Relaxed structures: KRhF6

Films of KRhF6 with (11-20) faces were cut to different thicknesses. Each has the bulk's composition, and bare surfaces. Indices refer to the conventional cell of the ordered crystal (R-3m). The in-plane lattice was held at the bulk's, and all atoms relaxed.

KRhF6 (R-3m), spin-polarized, relaxed in PBEsol (Quantum ESPRESSO):
{"group": "R-3m", "cell": {"a": 7.544, "c": 7.314}, "sites": [["F", "18h", 0.1018, 0.5509, 0.3179], ["K", "3a", 0, 0, 0], ["Rh", "3b", 0, 0, 0.5]]}

The (11-20) surface of KRhF6 (R-3m), 3.8 Å film, spin-polarized, relaxed in r2SCAN (VASP):
8
Lattice="4.9447 -0.0127 0 -1.4429 6.2932 0 0 0 15.6232" pbc="T T F"
F 3.581 0.712 6.497
F -0.08 5.568 6.497
Rh 2.472 -0.006 7.812
F 1.521 1.634 7.812
K -0.721 3.147 7.812
F 1.981 4.646 7.812
F 3.581 0.712 9.127
F -0.08 5.568 9.127

The (11-20) surface of KRhF6 (R-3m), 3.8 Å film, spin-polarized, relaxed in PBEsol (Quantum ESPRESSO):
8
Lattice="4.9918 0.0089 0 -1.4289 6.3812 0 0 0 15.6232" pbc="T T F"
F 3.55 0.837 6.51
F 0.013 5.553 6.51
Rh 2.496 0.004 7.812
F 1.395 1.54 7.812
K -0.714 3.191 7.812
F 2.168 4.85 7.812
F 3.55 0.837 9.113
F 0.013 5.553 9.113

The (11-20) surface of KRhF6 (R-3m), 7.5 Å film, spin-polarized, relaxed in r2SCAN (VASP):
16
Lattice="4.9447 -0.0127 0 -1.4429 6.2932 0 0 0 19.3939" pbc="T T F"
F 3.629 0.641 6.421
F -0.127 5.64 6.421
Rh 2.472 -0.006 7.717
F 1.613 1.677 7.723
F 1.888 4.603 7.723
K -0.721 3.147 7.981
F 3.625 0.627 9.059
F -0.123 5.653 9.059
F 0.599 2.507 10.335
F 2.903 3.774 10.335
K 0 0 11.413
F 2.61 1.457 11.671
Rh 1.751 3.14 11.677
F 0.892 4.824 11.671
F 0.594 2.493 12.973
F 2.907 3.787 12.973

The (11-20) surface of KRhF6 (R-3m), 7.5 Å film, spin-polarized, relaxed in PBEsol (Quantum ESPRESSO):
16
Lattice="4.9918 0.0089 0 -1.4289 6.3812 0 0 0 19.3939" pbc="T T F"
F 3.637 0.718 6.414
F -0.074 5.672 6.414
Rh 2.496 0.004 7.696
F 1.568 1.642 7.705
F 1.995 4.748 7.705
K -0.714 3.191 8.04
F 3.639 0.694 9.03
F -0.076 5.696 9.03
F 0.639 2.506 10.364
F 2.924 3.884 10.364
K 0 0 11.354
F 2.709 1.558 11.689
Rh 1.781 3.195 11.698
F 0.853 4.832 11.689
F 0.64 2.482 12.98
F 2.923 3.908 12.98

The (11-20) surface of KRhF6 (R-3m), 11.3 Å film, spin-polarized, relaxed in r2SCAN (VASP):
24
Lattice="4.9447 -0.0127 0 -1.4429 6.2932 0 0 0 23.1646" pbc="T T F"
F 3.633 0.633 6.44
F -0.131 5.647 6.44
Rh 2.472 -0.006 7.739
F 1.627 1.683 7.732
F 1.875 4.598 7.732
K -0.721 3.147 7.93
F 3.63 0.615 9.076
F -0.128 5.665 9.076
F 0.565 2.513 10.267
F 2.937 3.767 10.267
K 0 0 11.582
F 2.6 1.479 11.582
Rh 1.751 3.14 11.582
F 0.902 4.802 11.582
F 0.565 2.513 12.897
F 2.937 3.767 12.897
F 3.63 0.615 14.088
F -0.128 5.665 14.088
K -0.721 3.147 15.234
Rh 2.472 -0.006 15.426
F 1.627 1.683 15.433
F 1.875 4.598 15.433
F 3.633 0.633 16.725
F -0.131 5.647 16.725

The (11-20) surface of KRhF6 (R-3m), 11.3 Å film, spin-polarized, relaxed in PBEsol (Quantum ESPRESSO):
24
Lattice="4.9918 0.0089 0 -1.4289 6.3812 0 0 0 23.1646" pbc="T T F"
F 3.644 0.701 6.386
F -0.081 5.689 6.386
Rh 2.496 0.004 7.672
F 1.592 1.655 7.67
F 1.971 4.736 7.67
K -0.714 3.191 7.976
F 3.646 0.675 8.999
F -0.083 5.716 8.999
F 0.612 2.526 10.27
F 2.951 3.864 10.27
K 0 0 11.582
F 2.659 1.539 11.582
Rh 1.781 3.195 11.582
F 0.904 4.851 11.582
F 0.612 2.526 12.894
F 2.951 3.864 12.894
F 3.646 0.675 14.166
F -0.083 5.716 14.166
K -0.714 3.191 15.189
Rh 2.496 0.004 15.493
F 1.592 1.655 15.494
F 1.971 4.736 15.494
F 3.644 0.701 16.779
F -0.081 5.689 16.779
